Relaxed structures: SrAl2S4

Biaxial strain was applied to SrAl2S4 in the (110) plane. Positive strain is tensile. Indices refer to the conventional cell of the ordered crystal (I422). The atoms and the rest of the lattice relaxed, so that the only stress is the imposed one.

SrAl2S4 (I422), relaxed in r2SCAN+D3(BJ) (our DFT code):
{"group": "I422", "cell": {"a": 7.422, "c": 5.872}, "sites": [["Al", "4c", 0, 0.5, 0], ["S", "8j", 0.163, 0.337, 0.75], ["Sr", "2a", 0, 0, 0]]}

SrAl2S4 (I422), relaxed in PBEsol+D3(BJ) (SIESTA):
{"group": "I422", "cell": {"a": 7.238, "c": 5.849}, "sites": [["Al", "4c", 0, 0.5, 0], ["S", "8j", 0.1698, 0.3302, 0.75], ["Sr", "2a", 0, 0, 0]]}

SrAl2S4 (I422), -1.6% biaxial strain in the (110) plane, relaxed in r2SCAN (our DFT code):
{"group": "F222", "cell": {"a": 5.801, "b": 10.43, "c": 10.72}, "sites": [["Al", "8j", 0.0003, 0.25, 0.75], ["S", "8h", 0.25, 0.25, 0.589], ["S", "8i", 0.25, 0.0856, 0.25], ["Sr", "4a", 0, 0, 0]]}

SrAl2S4 (I422), -1.6% biaxial strain in the (110) plane, relaxed in PBEsol (our DFT code):
{"group": "F222", "cell": {"a": 5.777, "b": 10.25, "c": 10.543}, "sites": [["Al", "8j", 0.0004, 0.25, 0.75], ["S", "8h", 0.25, 0.25, 0.5851], ["S", "8i", 0.25, 0.0815, 0.25], ["Sr", "4a", 0, 0, 0]]}

SrAl2S4 (I422), -1.6% biaxial strain in the (110) plane, relaxed in LDA (VASP):
{"group": "F222", "cell": {"a": 5.74, "b": 10.111, "c": 10.403}, "sites": [["Al", "8j", 0.0004, 0.25, 0.75], ["S", "8h", 0.25, 0.25, 0.5836], ["S", "8i", 0.25, 0.08, 0.25], ["Sr", "4a", 0, 0, 0]]}

SrAl2S4 (I422), -1.6% biaxial strain in the (110) plane, relaxed in r2SCAN+D3(BJ) (our DFT code):
{"group": "F222", "cell": {"a": 5.778, "b": 10.328, "c": 10.616}, "sites": [["Al", "8j", 0.0003, 0.25, 0.75], ["S", "8h", 0.25, 0.25, 0.5875], ["S", "8i", 0.25, 0.0841, 0.25], ["Sr", "4a", 0, 0, 0]]}

SrAl2S4 (I422), -1.6% biaxial strain in the (110) plane, relaxed in HSE06 (our DFT code):
{"group": "F222", "cell": {"a": 5.799, "b": 10.436, "c": 10.729}, "sites": [["Al", "8j", 0.0003, 0.25, 0.75], ["S", "8h", 0.25, 0.25, 0.5893], ["S", "8i", 0.25, 0.0858, 0.25], ["Sr", "4a", 0, 0, 0]]}

SrAl2S4 (I422), -1.6% biaxial strain in the (110) plane, relaxed in PBEsol+D3(BJ) (SIESTA):
{"group": "F222", "cell": {"a": 5.756, "b": 10.073, "c": 10.359}, "sites": [["Al", "8j", 0.0005, 0.25, 0.75], ["S", "8h", 0.25, 0.25, 0.5808], ["S", "8i", 0.25, 0.0772, 0.25], ["Sr", "4a", 0, 0, 0]]}

SrAl2S4 (I422), -0.8% biaxial strain in the (110) plane, relaxed in r2SCAN (our DFT code):
{"group": "F222", "cell": {"a": 5.848, "b": 10.515, "c": 10.657}, "sites": [["Al", "8j", 0.0001, 0.25, 0.75], ["S", "8h", 0.25, 0.25, 0.5887], ["S", "8i", 0.25, 0.087, 0.25], ["Sr", "4a", 0, 0, 0]]}

SrAl2S4 (I422), -0.8% biaxial strain in the (110) plane, relaxed in PBEsol (our DFT code):
{"group": "F222", "cell": {"a": 5.824, "b": 10.333, "c": 10.478}, "sites": [["Al", "8j", 0.0002, 0.25, 0.75], ["S", "8h", 0.25, 0.25, 0.5848], ["S", "8i", 0.25, 0.083, 0.25], ["Sr", "4a", 0, 0, 0]]}

SrAl2S4 (I422), -0.8% biaxial strain in the (110) plane, relaxed in LDA (VASP):
{"group": "F222", "cell": {"a": 5.787, "b": 10.193, "c": 10.337}, "sites": [["Al", "8j", 0.0002, 0.25, 0.75], ["S", "8h", 0.25, 0.25, 0.5832], ["S", "8i", 0.25, 0.0815, 0.25], ["Sr", "4a", 0, 0, 0]]}

SrAl2S4 (I422), -0.8% biaxial strain in the (110) plane, relaxed in r2SCAN+D3(BJ) (our DFT code):
{"group": "F222", "cell": {"a": 5.825, "b": 10.412, "c": 10.555}, "sites": [["Al", "8j", 0.0002, 0.25, 0.75], ["S", "8h", 0.25, 0.25, 0.5872], ["S", "8i", 0.25, 0.0856, 0.25], ["Sr", "4a", 0, 0, 0]]}

SrAl2S4 (I422), -0.8% biaxial strain in the (110) plane, relaxed in HSE06 (our DFT code):
{"group": "F222", "cell": {"a": 5.846, "b": 10.521, "c": 10.666}, "sites": [["Al", "8j", 0.0001, 0.25, 0.75], ["S", "8h", 0.25, 0.25, 0.589], ["S", "8i", 0.25, 0.0873, 0.25], ["Sr", "4a", 0, 0, 0]]}

SrAl2S4 (I422), -0.8% biaxial strain in the (110) plane, relaxed in PBEsol+D3(BJ) (SIESTA):
{"group": "F222", "cell": {"a": 5.802, "b": 10.155, "c": 10.297}, "sites": [["Al", "8j", 0.0002, 0.25, 0.75], ["S", "8h", 0.25, 0.25, 0.5805], ["S", "8i", 0.25, 0.0787, 0.25], ["Sr", "4a", 0, 0, 0]]}

SrAl2S4 (I422), +0.8% biaxial strain in the (110) plane, relaxed in r2SCAN (our DFT code):
{"group": "F222", "cell": {"a": 5.942, "b": 10.542, "c": 10.684}, "sites": [["Al", "8j", 0.0001, 0.25, 0.75], ["S", "8h", 0.25, 0.25, 0.5899], ["S", "8i", 0.25, 0.0882, 0.25], ["Sr", "4a", 0, 0, 0]]}

SrAl2S4 (I422), +0.8% biaxial strain in the (110) plane, relaxed in PBEsol (our DFT code):
{"group": "F222", "cell": {"a": 5.918, "b": 10.357, "c": 10.5}, "sites": [["Al", "8j", 0.0002, 0.25, 0.75], ["S", "8h", 0.25, 0.25, 0.586], ["S", "8i", 0.25, 0.0843, 0.25], ["Sr", "4a", 0, 0, 0]]}

SrAl2S4 (I422), +0.8% biaxial strain in the (110) plane, relaxed in LDA (VASP):
{"group": "F222", "cell": {"a": 5.88, "b": 10.216, "c": 10.358}, "sites": [["Al", "8j", 0.0002, 0.25, 0.75], ["S", "8h", 0.25, 0.25, 0.5844], ["S", "8i", 0.25, 0.0827, 0.25], ["Sr", "4a", 0, 0, 0]]}

SrAl2S4 (I422), +0.8% biaxial strain in the (110) plane, relaxed in r2SCAN+D3(BJ) (our DFT code):
{"group": "F222", "cell": {"a": 5.919, "b": 10.441, "c": 10.58}, "sites": [["Al", "8j", 0.0001, 0.25, 0.75], ["S", "8h", 0.25, 0.25, 0.5884], ["S", "8i", 0.25, 0.0868, 0.25], ["Sr", "4a", 0, 0, 0]]}

SrAl2S4 (I422), +0.8% biaxial strain in the (110) plane, relaxed in HSE06 (our DFT code):
{"group": "F222", "cell": {"a": 5.94, "b": 10.548, "c": 10.691}, "sites": [["Al", "8j", 0.0001, 0.25, 0.75], ["S", "8h", 0.25, 0.25, 0.5902], ["S", "8i", 0.25, 0.0885, 0.25], ["Sr", "4a", 0, 0, 0]]}

SrAl2S4 (I422), +0.8% biaxial strain in the (110) plane, relaxed in PBEsol+D3(BJ) (SIESTA):
{"group": "F222", "cell": {"a": 5.896, "b": 10.178, "c": 10.319}, "sites": [["Al", "8j", 0.0002, 0.25, 0.75], ["S", "8h", 0.25, 0.25, 0.5816], ["S", "8i", 0.25, 0.0799, 0.25], ["Sr", "4a", 0, 0, 0]]}

SrAl2S4 (I422), +1.6% biaxial strain in the (110) plane, relaxed in r2SCAN (our DFT code):
{"group": "F222", "cell": {"a": 5.989, "b": 10.487, "c": 10.769}, "sites": [["Al", "8j", 0.0002, 0.25, 0.75], ["S", "8h", 0.25, 0.25, 0.5914], ["S", "8i", 0.25, 0.0881, 0.25], ["Sr", "4a", 0, 0, 0]]}

SrAl2S4 (I422), +1.6% biaxial strain in the (110) plane, relaxed in PBEsol (our DFT code):
{"group": "F222", "cell": {"a": 5.965, "b": 10.301, "c": 10.583}, "sites": [["Al", "8j", 0.0003, 0.25, 0.75], ["S", "8h", 0.25, 0.25, 0.5875], ["S", "8i", 0.25, 0.0841, 0.25], ["Sr", "4a", 0, 0, 0]]}

SrAl2S4 (I422), +1.6% biaxial strain in the (110) plane, relaxed in LDA (VASP):
{"group": "F222", "cell": {"a": 5.927, "b": 10.159, "c": 10.44}, "sites": [["Al", "8j", 0.0004, 0.25, 0.75], ["S", "8h", 0.25, 0.25, 0.5859], ["S", "8i", 0.25, 0.0824, 0.25], ["Sr", "4a", 0, 0, 0]]}

SrAl2S4 (I422), +1.6% biaxial strain in the (110) plane, relaxed in r2SCAN+D3(BJ) (our DFT code):
{"group": "F222", "cell": {"a": 5.966, "b": 10.387, "c": 10.664}, "sites": [["Al", "8j", 0.0003, 0.25, 0.75], ["S", "8h", 0.25, 0.25, 0.5898], ["S", "8i", 0.25, 0.0866, 0.25], ["Sr", "4a", 0, 0, 0]]}

SrAl2S4 (I422), +1.6% biaxial strain in the (110) plane, relaxed in HSE06 (our DFT code):
{"group": "F222", "cell": {"a": 5.987, "b": 10.494, "c": 10.775}, "sites": [["Al", "8j", 0.0002, 0.25, 0.75], ["S", "8h", 0.25, 0.25, 0.5917], ["S", "8i", 0.25, 0.0884, 0.25], ["Sr", "4a", 0, 0, 0]]}

SrAl2S4 (I422), +1.6% biaxial strain in the (110) plane, relaxed in PBEsol+D3(BJ) (SIESTA):
{"group": "F222", "cell": {"a": 5.943, "b": 10.124, "c": 10.401}, "sites": [["Al", "8j", 0.0004, 0.25, 0.75], ["S", "8h", 0.25, 0.25, 0.5831], ["S", "8i", 0.25, 0.0796, 0.25], ["Sr", "4a", 0, 0, 0]]}

SrAl2S4 (I422), +1.6% biaxial strain in the (110) plane, other dimensions held, relaxed in r2SCAN (our DFT code):
{"group": "F222", "cell": {"a": 5.989, "b": 10.599, "c": 10.769}, "sites": [["Al", "8j", 0.0001, 0.25, 0.75], ["S", "8h", 0.25, 0.25, 0.5914], ["S", "8i", 0.25, 0.0894, 0.25], ["Sr", "4a", 0, 0, 0]]}

SrAl2S4 (I422), +1.6% biaxial strain in the (110) plane, other dimensions held, relaxed in PBEsol (our DFT code):
{"group": "F222", "cell": {"a": 5.965, "b": 10.416, "c": 10.583}, "sites": [["Al", "8j", 0.0002, 0.25, 0.75], ["S", "8h", 0.25, 0.25, 0.5876], ["S", "8i", 0.25, 0.0855, 0.25], ["Sr", "4a", 0, 0, 0]]}

SrAl2S4 (I422), +1.6% biaxial strain in the (110) plane, other dimensions held, relaxed in LDA (VASP):
{"group": "F222", "cell": {"a": 5.927, "b": 10.275, "c": 10.44}, "sites": [["Al", "8j", 0.0002, 0.25, 0.75], ["S", "8h", 0.25, 0.25, 0.5859], ["S", "8i", 0.25, 0.0839, 0.25], ["Sr", "4a", 0, 0, 0]]}

SrAl2S4 (I422), +1.6% biaxial strain in the (110) plane, other dimensions held, relaxed in r2SCAN+D3(BJ) (our DFT code):
{"group": "F222", "cell": {"a": 5.966, "b": 10.496, "c": 10.664}, "sites": [["Al", "8j", 0.0001, 0.25, 0.75], ["S", "8h", 0.25, 0.25, 0.5899], ["S", "8i", 0.25, 0.0879, 0.25], ["Sr", "4a", 0, 0, 0]]}

SrAl2S4 (I422), +1.6% biaxial strain in the (110) plane, other dimensions held, relaxed in HSE06 (our DFT code):
{"group": "F222", "cell": {"a": 5.987, "b": 10.606, "c": 10.775}, "sites": [["Al", "8j", 0.0001, 0.25, 0.75], ["S", "8h", 0.25, 0.25, 0.5917], ["S", "8i", 0.25, 0.0897, 0.25], ["Sr", "4a", 0, 0, 0]]}

SrAl2S4 (I422), +1.6% biaxial strain in the (110) plane, other dimensions held, relaxed in PBEsol+D3(BJ) (SIESTA):
{"group": "F222", "cell": {"a": 5.943, "b": 10.237, "c": 10.401}, "sites": [["Al", "8j", 0.0002, 0.25, 0.75], ["S", "8h", 0.25, 0.25, 0.5831], ["S", "8i", 0.25, 0.0811, 0.25], ["Sr", "4a", 0, 0, 0]]}
